Relaxed structures: Sn3SiGe4

In Sn3SiGe4, every Sn atom was replaced by Ta or Pb. Each began in the structure of Sn3SiGe4, and the atoms and the lattice relaxed within its symmetry.

Pb3SiGe4 (P-43m), held on the lattice of Sn3SiGe4, relaxed in PBE:
{"group": "P-43m", "cell": {"a": 6.056}, "sites": [["Ge", "4e", 0.2317, 0.2317, 0.2317], ["Pb", "3c", 0, 0.5, 0.5], ["Si", "1a", 0, 0, 0]]}
